Relaxed structures from a DFT study of interstitial B in InP (F-43m)

They can include metastable forms and reference structures, such as a clean host or a free molecule. Learned potentials proposed many of the starting structures, and made any amorphous part.

A periodic cell (BIn64P64, charge +3), relaxed in r2SCAN+rVV10:
129
Lattice="-11.7714 0 11.7714 0 11.7714 11.7714 -11.7714 11.7714 0" pbc="T T T"
In -2.967 2.971 0.016
In -8.922 8.923 0.026
In -0.105 0.108 0.102
In -5.761 5.774 0.098
In -5.887 2.965 2.939
In -2.95 5.894 2.948
In -11.771 8.84 2.94
In -8.842 11.77 2.941
In -2.964 0.02 2.961
In -0.019 2.97 2.965
In -8.843 5.918 2.962
In -5.911 8.85 2.965
P -4.425 4.431 4.422
P -7.361 7.366 4.419
P -10.298 10.296 4.408
P -13.252 13.253 4.431
In -5.738 0.143 5.732
In -0.093 5.78 5.762
In -8.842 2.975 5.906
In -2.942 2.965 5.885
In -11.757 5.887 5.878
In -5.896 5.905 5.893
In -14.648 8.817 5.87
In -8.833 8.835 5.891
In -2.965 8.849 5.907
In -11.765 11.764 5.873
In -5.884 11.759 5.883
In -8.817 14.647 5.869
P -10.296 7.354 7.349
P -7.352 10.295 7.35
P -7.36 4.43 7.356
P -4.42 7.365 7.357
P -13.225 10.296 7.353
P -10.297 13.222 7.353
P -16.188 13.251 7.398
P -13.231 16.205 7.398
In -11.766 2.944 8.835
In -5.911 2.974 8.838
In -14.645 5.87 8.81
In -8.832 5.897 8.828
In -2.964 5.915 8.839
In -17.363 8.844 8.845
In -11.75 8.824 8.821
In -5.892 8.833 8.829
In -8.823 11.749 8.821
In -14.666 11.771 8.82
In -2.941 11.769 8.839
In -5.871 14.647 8.814
In -11.777 14.66 8.821
In -8.925 0.037 8.92
In -0.029 8.922 8.917
In -8.855 17.35 8.852
P -10.294 4.412 10.292
P -13.224 7.356 10.292
P -7.351 7.353 10.292
P -10.297 10.297 10.294
P -4.41 10.295 10.293
P -19.126 13.239 10.293
P -13.248 13.243 10.31
P -7.355 13.223 10.294
P -16.176 16.182 10.292
P -13.235 19.132 10.297
P -16.123 10.367 10.363
P -10.374 16.11 10.371
In -8.823 8.823 11.746
In -8.838 2.943 11.763
In -11.762 5.878 11.759
In -5.881 5.884 11.753
In -14.66 8.83 11.768
In -2.942 8.839 11.766
In -17.673 11.803 11.798
In -11.762 11.766 11.757
In -5.874 11.762 11.76
In -14.717 14.719 11.773
In -8.823 14.66 11.773
In -11.802 17.672 11.799
P -13.25 4.438 13.248
P -16.194 7.409 13.237
P -10.293 7.355 13.221
P -19.132 10.302 13.233
P -13.242 10.319 13.238
P -7.354 10.294 13.22
P -10.314 13.243 13.242
P -16.18 13.252 13.247
P -4.434 13.253 13.247
P -19.108 16.163 13.213
P -13.253 16.181 13.249
P -7.403 16.205 13.23
P -16.164 19.111 13.217
P -10.302 19.134 13.233
P -22.076 13.286 13.28
P -13.282 22.076 13.278
In -8.812 5.868 14.641
In -5.871 8.815 14.643
In -11.771 8.829 14.656
In -14.716 11.78 14.714
In -8.823 11.772 14.658
In -17.653 14.716 14.715
In -11.776 14.72 14.714
In -14.72 17.65 14.717
P -10.364 10.367 16.118
P -19.086 19.085 16.112
P -13.238 7.407 16.191
P -16.179 10.303 16.177
P -19.113 13.22 16.163
P -13.249 13.253 16.177
P -7.402 13.252 16.182
P -22.013 16.197 16.192
P -16.193 16.188 16.19
P -10.297 16.184 16.173
P -13.223 19.112 16.162
P -16.193 22.016 16.19
In -8.843 8.844 17.354
In -14.717 14.717 17.65
In -11.799 11.803 17.668
In -17.658 17.653 17.657
P -13.234 10.303 19.128
P -16.163 13.22 19.11
P -10.296 13.24 19.123
P -19.092 16.114 19.089
P -13.216 16.165 19.106
P -16.117 19.087 19.086
P -21.759 19.334 19.344
P -19.355 21.745 19.35
B -20.192 20.194 20.175
P -19.359 19.342 21.749
P -16.194 16.197 22.01
P -13.282 13.287 22.073
P -22.186 22.188 22.182

A periodic cell (BIn64P64, charge +1), relaxed in r2SCAN+rVV10:
129
Lattice="-11.7714 0 11.7714 0 11.7714 11.7714 -11.7714 11.7714 0" pbc="T T T"
In -2.896 2.889 0.031
In -5.793 5.786 0.094
In -8.737 8.728 0.054
In -5.858 2.888 2.993
In -2.897 5.849 2.991
In -8.806 5.861 2.962
In -11.763 8.816 2.959
In -5.868 8.799 2.96
In -14.692 11.742 2.967
In -8.824 11.755 2.958
In -11.749 14.684 2.965
P -4.393 4.385 4.446
P -7.344 7.338 4.431
P -10.285 10.278 4.429
P -13.222 13.215 4.439
In -8.817 2.956 5.881
In -11.761 5.881 5.898
In -5.874 5.866 5.897
In -14.7 8.814 5.898
In -8.815 8.809 5.901
In -2.967 8.81 5.88
In -11.75 11.743 5.908
In -5.889 11.756 5.897
In -14.694 14.684 5.912
In -8.823 14.693 5.897
P -7.344 4.398 7.372
P -10.287 7.34 7.371
P -4.408 7.338 7.372
P -13.23 10.278 7.374
P -7.346 10.281 7.371
P -16.201 13.192 7.369
P -10.285 13.223 7.374
P -13.201 16.194 7.367
In -11.781 2.956 8.844
In -8.818 5.869 8.841
In -11.757 8.809 8.843
In -5.878 8.811 8.842
In -14.7 11.752 8.837
In -8.815 11.751 8.843
In -2.965 11.774 8.844
In -17.618 14.717 8.829
In -11.76 14.694 8.836
In -14.73 17.606 8.828
In -8.774 0.224 8.885
In -14.697 5.86 8.854
In -17.606 8.728 8.92
In -0.237 8.759 8.886
In -5.867 14.692 8.854
In -8.738 17.598 8.919
P -10.287 4.399 10.314
P -13.227 7.339 10.314
P -7.349 7.34 10.31
P -16.164 10.279 10.317
P -10.287 10.282 10.312
P -4.407 10.281 10.315
P -13.235 13.228 10.305
P -7.345 13.223 10.314
P -16.174 16.162 10.327
P -10.288 16.158 10.318
P -19.05 13.3 10.385
P -13.313 19.037 10.388
In -11.761 5.866 11.784
In -14.699 8.798 11.791
In -8.817 8.811 11.78
In -17.624 11.734 11.807
In -11.761 11.755 11.77
In -5.874 11.756 11.786
In -20.606 14.719 11.816
In -14.698 14.688 11.789
In -8.805 14.692 11.791
In -17.653 17.643 11.777
In -11.744 17.613 11.811
In -14.729 20.598 11.818
P -13.239 10.293 13.241
P -22.066 13.194 13.23
P -10.299 13.232 13.243
P -13.2 22.058 13.23
P -13.214 4.387 13.265
P -16.137 7.327 13.294
P -10.286 7.338 13.251
P -19.114 10.281 13.267
P -7.345 10.28 13.252
P -16.161 13.22 13.268
P -4.393 13.208 13.267
P -7.335 16.129 13.295
P -19.103 16.162 13.257
P -13.231 16.151 13.271
P -16.172 19.095 13.258
P -10.29 19.105 13.269
In -11.78 8.809 14.692
In -14.692 11.753 14.738
In -8.818 11.772 14.694
In -17.641 14.688 14.732
In -11.761 14.683 14.74
In -20.604 17.604 14.7
In -14.697 17.633 14.733
In -17.614 20.596 14.702
P -10.304 10.294 16.148
P -19.042 19.033 16.116
P -13.214 7.361 16.217
P -16.188 10.294 16.192
P -19.126 13.228 16.195
P -13.208 13.199 16.222
P -7.369 13.203 16.22
P -22.065 16.193 16.228
P -16.159 16.151 16.199
P -10.3 16.18 16.193
P -13.235 19.116 16.195
P -16.201 22.055 16.23
In -8.772 8.759 17.415
In -11.736 11.725 17.696
In -14.69 14.683 17.67
In -17.619 17.612 17.687
In -23.472 17.741 17.727
In -17.753 23.459 17.735
P -13.283 10.295 19.129
P -16.187 13.232 19.131
P -10.304 13.273 19.128
P -19.112 16.156 19.141
P -13.237 16.18 19.131
P -16.162 19.104 19.141
P -21.849 19.361 19.346
P -19.376 21.836 19.35
B -20.934 20.919 20.259
P -21.839 21.83 21.819
P -13.211 13.204 22.066
P -16.135 16.13 22.095
P -19.028 19.019 22.173
In -23.46 23.455 23.444

A periodic cell (BIn64P64, charge -1), relaxed in r2SCAN+rVV10:
129
Lattice="-11.7714 0 11.7714 0 11.7714 11.7714 -11.7714 11.7714 0" pbc="T T T"
In -5.867 5.856 0.014
In -8.88 11.483 2.888
In -14.67 11.748 2.944
In -5.863 2.917 2.963
In -8.809 5.872 2.962
In -2.946 5.88 2.976
In -5.813 8.759 2.983
P -4.386 4.378 4.443
P -7.323 7.315 4.449
P -13.19 13.241 4.401
P -10.296 10.16 4.522
In -8.809 2.917 5.908
In -5.852 5.849 5.919
In -11.758 5.856 5.904
In -14.696 8.803 5.9
In -2.927 8.824 5.916
In -17.627 11.757 5.917
In -11.725 11.754 5.886
In -14.67 14.681 5.905
In -8.788 8.762 5.957
In -11.764 17.744 6.017
P -7.329 4.379 7.385
P -10.294 7.319 7.39
P -4.388 7.335 7.384
P -13.226 10.292 7.357
P -7.322 10.283 7.376
P -16.157 13.232 7.386
P -10.274 13.226 7.37
P -13.223 16.172 7.39
In -8.796 5.881 8.825
In -17.642 8.802 8.847
In -11.76 8.819 8.835
In -5.856 8.825 8.845
In -14.693 11.742 8.849
In -8.811 11.744 8.838
In -2.921 11.773 8.85
In -11.746 14.691 8.846
In -5.882 14.694 8.814
In -8.806 17.614 8.824
In -20.598 11.748 8.872
In -17.639 14.68 8.872
In -14.685 17.639 8.858
In -11.74 20.638 8.902
P -10.35 4.447 10.215
P -13.244 7.348 10.299
P -7.321 7.345 10.308
P -16.185 10.292 10.316
P -10.28 10.274 10.318
P -4.383 10.287 10.32
P -13.223 13.219 10.32
P -7.34 13.222 10.31
P -16.154 16.171 10.319
P -10.281 16.164 10.321
P -13.219 19.124 10.324
P -19.142 13.24 10.353
In -8.745 3.184 11.655
In -2.954 14.661 11.743
In -11.77 5.88 11.772
In -14.707 8.819 11.782
In -8.81 8.792 11.788
In -11.752 11.746 11.792
In -5.872 11.745 11.783
In -17.656 11.753 11.817
In -14.697 14.691 11.797
In -8.807 14.691 11.788
In -11.75 17.647 11.793
In -17.525 17.744 11.779
In -14.641 20.639 11.801
In -8.798 20.567 11.766
In -23.391 11.891 11.922
P -13.328 4.447 13.191
P -16.152 7.318 13.248
P -19.018 10.158 13.246
P -18.973 16.3 13.218
P -10.283 7.317 13.259
P -13.225 10.273 13.263
P -7.342 10.273 13.257
P -16.173 13.226 13.269
P -10.279 13.22 13.264
P -4.401 13.213 13.259
P -13.222 16.165 13.262
P -7.337 16.161 13.267
P -10.279 19.113 13.264
P -16.1 19.185 13.281
P -13.172 22.085 13.254
B -21.94 12.766 13.371
P -21.386 14.41 13.928
In -11.754 8.792 14.733
In -14.705 11.744 14.732
In -8.809 11.745 14.733
In -17.72 14.663 14.717
In -11.756 14.692 14.736
In -20.591 17.588 14.726
In -14.719 17.615 14.736
In -17.635 20.593 14.748
In -11.777 20.567 14.744
In -11.889 3.184 14.797
P -19.191 13.129 16.123
P -13.235 7.345 16.221
P -16.167 10.282 16.22
P -10.285 10.274 16.2
P -13.234 13.222 16.203
P -7.335 13.217 16.208
P -16.209 16.137 16.18
P -10.276 16.161 16.206
P -19.119 19.113 16.195
P -13.243 19.08 16.205
P -16.154 22.07 16.208
P -22.097 16.298 16.341
In -17.677 11.783 17.637
In -20.597 14.662 17.594
In -11.76 11.745 17.671
In -14.729 14.694 17.661
In -17.654 17.629 17.659
In -20.567 20.592 17.679
P -16.179 13.209 19.134
P -10.283 13.213 19.142
P -19.133 16.138 19.105
P -13.248 16.158 19.127
P -16.182 19.107 19.132
P -13.222 10.287 19.16
P -22.032 19.184 19.214
P -19.106 22.069 19.16
In -11.799 14.662 20.588
In -14.712 17.633 20.603
P -13.204 13.194 22.109
P -16.187 16.158 22.067
P -19.108 19.079 22.071
P -22.059 22.084 22.142

A periodic cell (BIn64P64, atomic moments summing to 0.5 μB), relaxed in r2SCAN+rVV10:
129
Lattice="-11.7714 0 11.7714 0 11.7714 11.7714 -11.7714 11.7714 0" pbc="T T T"
In -2.94 2.941 0.001
In -11.771 11.768 0.004
In -5.881 2.94 2.944
In -8.801 5.88 2.939
In -14.716 11.773 2.95
In -8.837 11.756 2.95
In -11.768 14.71 2.95
P -4.408 4.413 4.412
P -7.345 7.358 4.42
P -10.309 10.288 4.424
P -13.24 13.239 4.421
In -8.798 2.93 5.912
In -5.874 5.884 5.887
In -8.829 8.819 5.889
In -2.945 8.819 5.887
In -17.641 11.773 5.897
In -11.769 11.768 5.899
In -5.892 11.763 5.892
In -14.712 14.713 5.89
In -8.844 14.703 5.902
In -11.767 17.656 5.89
P -7.355 4.422 7.355
P -10.314 7.356 7.353
P -4.413 7.358 7.364
P -13.246 10.291 7.353
P -7.362 10.292 7.363
P -16.175 13.239 7.363
P -10.318 13.244 7.383
P -13.237 16.183 7.361
In -11.771 2.938 8.832
In -5.912 2.923 8.803
In -14.716 5.892 8.831
In -8.844 5.88 8.82
In -17.639 8.845 8.827
In -11.771 8.835 8.831
In -5.894 8.819 8.835
In -14.687 11.78 8.835
In -8.831 11.767 8.833
In -2.938 11.762 8.825
In -14.718 17.642 8.822
In -11.774 20.593 8.832
In -11.788 14.719 8.869
P -16.268 16.218 10.244
P -10.176 16.203 10.186
P -10.3 4.408 10.302
P -13.241 7.36 10.301
P -7.392 7.365 10.29
P -16.173 10.308 10.296
P -10.322 10.321 10.306
P -4.406 10.288 10.292
P -19.138 13.233 10.298
P -7.342 13.235 10.292
P -13.307 13.286 10.343
P -13.256 19.122 10.311
In -11.543 17.801 11.622
In -17.648 5.891 11.766
In -11.771 5.885 11.771
In -5.923 5.905 11.768
In -20.572 8.848 11.766
In -14.712 8.833 11.771
In -8.852 8.837 11.765
In -17.676 11.744 11.762
In -11.792 11.81 11.779
In -5.871 11.767 11.761
In -20.599 14.708 11.777
In -14.906 14.745 11.786
In -8.815 14.712 11.764
In -14.73 20.599 11.795
P -12.261 15.592 12.69
P -13.237 4.41 13.245
P -16.178 7.358 13.243
P -10.301 7.355 13.246
P -13.236 10.302 13.242
P -7.314 10.257 13.214
P -22.07 13.236 13.249
P -4.412 13.241 13.242
P -7.345 16.184 13.236
P -16.241 19.158 13.239
P -13.247 22.073 13.246
P -19.123 10.293 13.258
P -10.161 13.116 13.252
P -16.251 13.195 13.273
P -19.131 16.18 13.25
B -13.84 16.227 13.252
P -10.257 19.18 13.279
In -14.707 5.884 14.714
In -17.643 8.826 14.722
In -11.767 8.829 14.715
In -8.728 11.681 14.728
In -14.711 11.763 14.705
In -17.68 14.705 14.744
In -14.8 17.634 14.668
In -20.598 17.656 14.72
In -17.661 20.602 14.734
In -11.802 20.599 14.736
In -11.499 14.534 14.886
P -13.237 7.357 16.187
P -16.178 10.303 16.194
P -10.292 10.3 16.185
P -19.152 13.226 16.204
P -13.243 13.243 16.188
P -7.339 13.234 16.193
P -22.068 16.184 16.192
P -16.219 16.187 16.205
P -10.245 16.221 16.25
P -19.139 19.137 16.196
P -13.285 19.093 16.152
P -16.184 22.072 16.193
In -14.705 20.589 17.646
In -8.835 8.839 17.665
In -11.773 11.759 17.662
In -14.722 14.732 17.655
In -17.652 17.673 17.655
In -11.806 17.67 17.66
P -13.24 10.287 19.128
P -16.174 13.232 19.119
P -10.302 13.238 19.127
P -19.085 16.164 19.091
P -13.247 16.184 19.137
P -22.065 19.132 19.129
P -16.182 19.137 19.128
P -19.123 22.076 19.129
In -20.506 17.678 20.519
In -8.835 11.765 20.596
In -17.64 14.704 20.595
P -13.244 13.236 22.072
P -16.181 16.185 22.07
P -19.108 19.142 22.063
P -22.073 22.065 22.074

A periodic cell (BIn64P64, charge +2, atomic moments summing to 0.5 μB), relaxed in r2SCAN+rVV10:
129
Lattice="-11.7714 0 11.7714 0 11.7714 11.7714 -11.7714 11.7714 0" pbc="T T T"
In -2.902 2.9 0.028
In -8.734 8.735 0.043
In -5.785 5.783 0.102
In -8.808 5.877 2.949
In -5.858 2.899 2.985
In -2.901 5.856 2.986
In -11.753 8.817 2.966
In -5.878 8.805 2.951
In -14.698 11.754 2.962
In -8.818 11.752 2.967
In -11.757 14.695 2.964
P -4.395 4.393 4.442
P -7.349 7.346 4.422
P -10.287 10.286 4.431
P -13.226 13.222 4.433
In -8.829 2.985 5.872
In -11.764 5.888 5.894
In -5.88 5.876 5.888
In -14.692 8.816 5.906
In -8.817 8.814 5.899
In -2.988 8.827 5.872
In -11.754 11.754 5.905
In -5.892 11.763 5.894
In -14.695 14.694 5.902
In -8.818 14.693 5.906
P -7.352 4.412 7.364
P -10.293 7.349 7.365
P -4.417 7.349 7.362
P -13.227 10.286 7.371
P -7.352 10.291 7.365
P -16.196 13.209 7.384
P -10.287 13.228 7.371
P -13.21 16.196 7.382
In -11.787 2.985 8.829
In -5.866 2.965 8.827
In -14.709 5.876 8.849
In -8.824 5.885 8.834
In -2.974 5.858 8.825
In -11.759 8.814 8.841
In -5.89 8.82 8.834
In -14.691 11.751 8.841
In -8.817 11.758 8.841
In -2.989 11.785 8.83
In -11.752 14.693 8.841
In -8.802 0.263 8.856
In -17.616 8.735 8.924
In -0.273 8.795 8.863
In -5.879 14.708 8.85
In -8.74 17.621 8.919
P -10.295 4.412 10.305
P -13.236 7.346 10.308
P -7.353 7.349 10.304
P -16.174 10.29 10.308
P -10.293 10.291 10.306
P -4.418 10.292 10.305
P -13.238 13.238 10.305
P -7.349 13.234 10.309
P -16.179 16.172 10.319
P -10.291 16.176 10.307
P -19.059 13.295 10.372
P -13.309 19.052 10.375
In -8.833 2.966 11.794
In -11.77 5.876 11.777
In -5.887 5.882 11.771
In -14.707 8.805 11.78
In -8.825 8.82 11.768
In -2.974 8.831 11.796
In -17.626 11.742 11.804
In -11.764 11.763 11.767
In -5.88 11.768 11.777
In -14.703 14.702 11.782
In -8.807 14.708 11.779
In -11.746 17.626 11.802
P -10.296 7.349 13.241
P -13.254 10.305 13.23
P -7.353 10.292 13.24
P -22.047 13.209 13.235
P -10.306 13.253 13.229
P -13.212 22.044 13.233
P -13.216 4.393 13.263
P -16.136 7.335 13.294
P -19.122 10.29 13.256
P -16.173 13.236 13.256
P -4.396 13.213 13.261
P -7.337 16.134 13.294
P -19.111 16.172 13.25
P -13.238 16.172 13.257
P -16.178 19.106 13.251
P -10.292 19.121 13.254
In -8.834 5.858 14.684
In -11.786 8.826 14.67
In -5.863 8.829 14.685
In -14.705 11.766 14.724
In -8.829 11.784 14.669
In -17.648 14.701 14.727
In -11.769 14.702 14.724
In -14.703 17.646 14.727
P -10.326 10.324 16.13
P -19.055 19.051 16.122
P -13.219 7.388 16.211
P -16.2 10.305 16.176
P -19.125 13.238 16.192
P -13.23 13.226 16.2
P -7.391 13.217 16.21
P -22.048 16.196 16.22
P -16.173 16.172 16.191
P -10.307 16.197 16.174
P -13.238 19.123 16.191
P -16.198 22.043 16.219
In -8.795 8.795 17.384
In -11.771 5.906 17.659
In -11.763 11.758 17.667
In -5.901 11.774 17.655
In -14.705 14.702 17.66
In -17.628 17.625 17.684
P -13.299 10.324 19.105
P -16.201 13.253 19.123
P -10.328 13.295 19.101
P -19.123 16.176 19.139
P -13.255 16.197 19.122
P -16.176 19.12 19.137
P -21.856 19.404 19.343
P -19.406 21.844 19.345
B -20.984 20.984 20.215
P -21.852 21.842 21.793
P -13.22 13.217 22.039
P -16.137 16.135 22.092
P -19.019 19.018 22.182
In -11.775 11.773 23.529

A periodic cell (BIn27P27, charge +3), relaxed in r2SCAN+rVV10:
55
Lattice="-8.8286 0 8.8286 0 8.8286 8.8286 -8.8286 8.8286 0" pbc="T T T"
In -8.79 8.771 0.056
In -3.084 5.757 2.9
In -5.925 8.772 2.917
In -8.841 11.73 2.967
P -4.426 4.251 4.419
P -7.353 7.312 4.404
P -10.284 10.24 4.415
In -5.927 5.765 5.772
In -8.764 3.03 5.925
B -2.941 7.033 5.919
In -8.849 8.751 5.87
In -11.771 11.647 5.902
In -8.78 14.594 6.037
P -4.199 7.263 7.184
P -7.361 10.255 7.286
P -7.298 4.449 7.423
P -10.308 7.322 7.364
P -13.258 10.24 7.389
P -10.29 13.085 7.386
In -8.84 5.904 8.835
In -11.803 8.75 8.821
In -14.7 11.729 8.839
In -11.763 3.027 8.901
In -8.812 11.66 8.864
In -11.632 14.587 8.909
In -5.903 14.636 8.858
In -5.999 9.012 8.953
P -13.277 7.311 10.309
P -7.359 7.36 10.321
P -4.328 10.25 10.321
P -16.185 10.299 10.316
P -10.39 10.255 10.313
P -7.356 13.139 10.317
P -13.284 13.274 10.274
P -10.26 16.138 10.329
P -10.258 4.443 10.364
In -8.728 9.012 11.681
In -11.781 11.857 11.737
In -5.908 11.654 11.769
In -8.806 14.636 11.78
In -14.704 14.736 11.804
In -11.741 17.578 11.808
P -13.381 10.428 13.124
P -16.241 13.276 13.216
P -7.357 10.25 13.349
P -10.293 13.214 13.267
P -13.229 16.149 13.273
P -10.519 7.252 13.473
In -11.766 9.52 14.726
In -14.775 11.858 14.716
In -11.768 14.681 14.732
In -14.693 17.578 14.761
P -13.243 13.215 16.2
P -16.182 16.139 16.236
P -10.162 10.429 16.343

A periodic cell (BIn64P64, charge +3), relaxed in r2SCAN+rVV10:
129
Lattice="-11.7714 0 11.7714 0 11.7714 11.7714 -11.7714 11.7714 0" pbc="T T T"
In -0.007 2.942 2.948
In -3.086 5.784 2.859
In -11.771 8.843 2.942
In -5.926 8.826 2.902
In -14.712 11.768 2.943
P -4.446 4.311 4.383
P -7.368 7.379 4.398
P -10.296 10.318 4.403
P -13.235 13.24 4.406
In -5.962 5.789 5.747
In -8.81 2.995 5.875
In -11.777 5.916 5.88
B -2.945 7.073 5.898
In -14.715 8.844 5.886
In -8.859 8.834 5.867
In -17.658 11.769 5.889
In -11.772 11.769 5.883
In -14.715 14.659 5.886
In -11.694 17.561 6.026
P -4.203 7.285 7.159
P -7.364 10.34 7.29
P -10.286 13.236 7.338
P -7.334 4.451 7.375
P -10.306 7.386 7.353
P -13.246 10.315 7.355
P -16.195 13.24 7.366
P -13.214 16.084 7.39
In -8.819 0.026 8.834
In -5.88 2.942 8.824
In -11.758 3.019 8.844
In -14.722 5.915 8.822
In -8.839 5.93 8.808
In -17.659 8.843 8.83
In -11.78 8.855 8.82
In -14.718 11.769 8.829
In -8.831 11.799 8.837
In -11.724 14.646 8.877
In -14.574 17.556 8.916
In -8.814 17.661 8.855
In -11.733 20.597 8.869
In -6.035 9.08 8.976
P -10.283 4.479 10.317
P -13.249 7.386 10.293
P -7.34 7.382 10.285
P -16.198 10.319 10.304
P -10.306 10.318 10.295
P -4.347 10.338 10.307
P -13.264 13.236 10.316
P -19.133 13.275 10.305
P -7.349 13.259 10.293
P -16.204 16.219 10.284
P -10.299 16.187 10.303
P -13.224 19.149 10.316
In -14.733 8.834 11.741
In -11.769 0.026 11.781
In -14.729 2.993 11.786
In -8.83 2.979 11.772
In -11.793 5.929 11.76
In -5.866 5.93 11.785
In -20.601 8.854 11.772
In -8.83 8.877 11.773
In -17.661 11.799 11.763
In -11.765 11.799 11.771
In -5.895 11.798 11.773
In -8.829 14.719 11.773
In -14.701 14.765 11.759
In -11.745 17.662 11.79
In -5.912 17.661 11.755
In -14.697 20.604 11.803
P -16.205 7.379 13.229
P -19.134 10.337 13.238
P -13.313 10.341 13.238
P -4.395 13.235 13.228
P -22.069 13.275 13.239
P -16.221 13.33 13.199
P -13.243 16.219 13.244
P -7.359 16.188 13.242
P -19.148 16.251 13.227
P -10.294 19.156 13.241
P -13.232 22.089 13.24
P -13.227 4.449 13.262
P -10.32 7.381 13.262
P -7.353 10.318 13.25
P -10.309 13.259 13.253
P -16.181 19.157 13.252
In -11.626 9.081 14.567
In -8.82 5.93 14.737
In -5.88 8.854 14.723
In -20.611 11.798 14.71
In -8.83 11.797 14.708
In -14.72 11.93 14.658
In -5.936 14.644 14.666
In -17.672 14.792 14.701
In -11.762 14.76 14.708
In -14.708 17.686 14.722
In -8.843 17.662 14.691
P -16.312 10.487 16.062
P -7.374 13.235 16.207
P -19.176 13.331 16.152
P -13.242 13.301 16.188
P -22.095 16.222 16.17
P -16.19 16.223 16.183
P -10.297 16.219 16.19
P -19.124 19.157 16.192
P -13.241 19.155 16.185
P -16.184 22.086 16.189
P -10.297 10.338 16.256
P -13.463 7.279 16.401
In -14.711 9.548 17.654
In -17.717 11.929 17.651
In -11.712 11.93 17.666
In -20.619 14.766 17.67
In -14.714 14.779 17.658
In -17.652 17.687 17.665
In -20.571 20.604 17.677
P -16.187 13.301 19.129
P -19.131 16.219 19.128
P -13.239 16.223 19.133
P -22.06 19.149 19.148
P -16.189 19.155 19.131
P -19.133 22.089 19.141
P -10.252 13.332 19.165
P -13.119 10.488 19.255
In -17.668 14.76 20.609
In -14.711 11.928 20.659
P -13.21 13.329 22.117
P -16.186 16.219 22.072
P -19.134 19.156 22.076
P -22.067 22.107 22.078

A periodic cell (BIn27P27, charge +3), relaxed in r2SCAN+rVV10:
55
Lattice="-8.8286 0 8.8286 0 8.8286 8.8286 -8.8286 8.8286 0" pbc="T T T"
In -0.011 0.01 0.021
In -5.905 8.826 2.961
In -8.796 11.731 2.977
P -7.367 7.32 4.392
P -10.28 10.243 4.406
P -4.672 4.076 4.503
B -5.887 2.773 4.771
In -11.758 5.874 5.899
In -8.833 8.77 5.891
In -5.882 11.741 5.859
In -8.894 3.075 6.001
In -6.017 5.91 5.968
In -14.593 8.734 5.987
In -11.676 11.623 5.97
P -4.375 7.297 7.278
P -7.365 10.27 7.311
P -10.34 13.277 7.298
P -10.295 7.321 7.391
P -13.221 10.275 7.449
P -7.366 4.414 7.482
In -5.893 8.758 8.695
In -8.885 11.742 8.695
In -2.954 5.885 8.834
In -8.857 5.889 8.903
In -11.751 8.777 8.871
In -14.698 11.758 8.906
P -4.341 10.177 10.131
P -7.516 13.344 10.131
P -10.309 4.311 10.314
P -13.315 7.321 10.294
P -7.281 7.334 10.298
P -16.187 10.271 10.311
P -10.302 10.343 10.283
P -13.217 13.244 10.314
P -10.332 16.199 10.28
In -5.901 11.804 11.115
In -11.602 6.038 11.551
In -8.892 8.744 11.582
In -11.78 11.779 11.79
In -14.686 14.681 11.797
In -8.892 14.752 11.774
In -11.782 17.647 11.785
P -10.262 7.364 13.232
P -13.243 10.284 13.216
P -16.168 13.217 13.234
P -10.297 13.241 13.234
P -13.222 16.16 13.246
P -7.214 10.415 13.331
In -11.782 8.843 14.668
In -17.625 14.681 14.672
P -10.274 10.257 16.14
P -16.235 16.212 16.15
P -13.255 13.223 16.15
In -14.728 14.732 17.545
In -11.751 11.758 17.55

A periodic cell (BIn27P27, charge +1), relaxed in r2SCAN+rVV10:
55
Lattice="-8.8286 0 8.8286 0 8.8286 8.8286 -8.8286 8.8286 0" pbc="T T T"
In -2.85 0.109 2.847
In -5.851 2.984 2.908
In -8.701 6.015 2.854
P -4.394 4.447 4.395
P -7.3 7.474 4.423
P -10.228 10.349 4.409
In -5.798 0.069 5.811
In -8.756 3.027 5.815
In -2.911 2.985 5.855
In -5.854 5.941 5.858
In -9.06 8.632 5.858
In -6.741 10.795 6.786
P -7.309 4.472 7.327
P -4.415 7.468 7.312
P -13.181 10.334 7.331
P -10.231 13.266 7.312
P -10.445 7.192 7.403
P -8.175 9.556 8.164
In -2.858 6.011 8.72
In -8.75 0.092 8.755
In -5.801 3.026 8.772
In -8.828 5.842 8.844
In -11.82 8.812 8.837
In -5.861 8.632 9.059
In -9.057 11.851 9.056
P -16.104 10.381 10.234
P -4.405 10.351 10.221
P -13.132 13.335 10.193
P -7.301 13.265 10.223
P -10.21 16.277 10.218
P -10.298 4.363 10.315
P -13.292 7.339 10.303
P -10.422 10.237 10.441
P -7.379 7.184 10.466
In -11.742 5.917 11.75
In -8.818 8.808 11.828
In -14.66 9.001 11.791
In -17.489 11.81 11.812
In -11.745 11.914 11.771
In -14.56 14.678 11.802
P -10.164 13.344 13.145
P -7.314 10.334 13.195
P -13.142 16.285 13.157
P -10.287 7.337 13.3
P -13.307 10.69 13.326
P -15.778 13.095 13.39
B -14.324 12.054 14.36
In -11.773 14.689 14.572
In -11.779 8.992 14.671
In -17.477 14.674 14.699
P -13.358 13.115 15.782
P -10.223 10.382 16.111
P -16.107 16.263 16.111
In -11.795 11.82 17.497
In -14.685 14.684 17.478
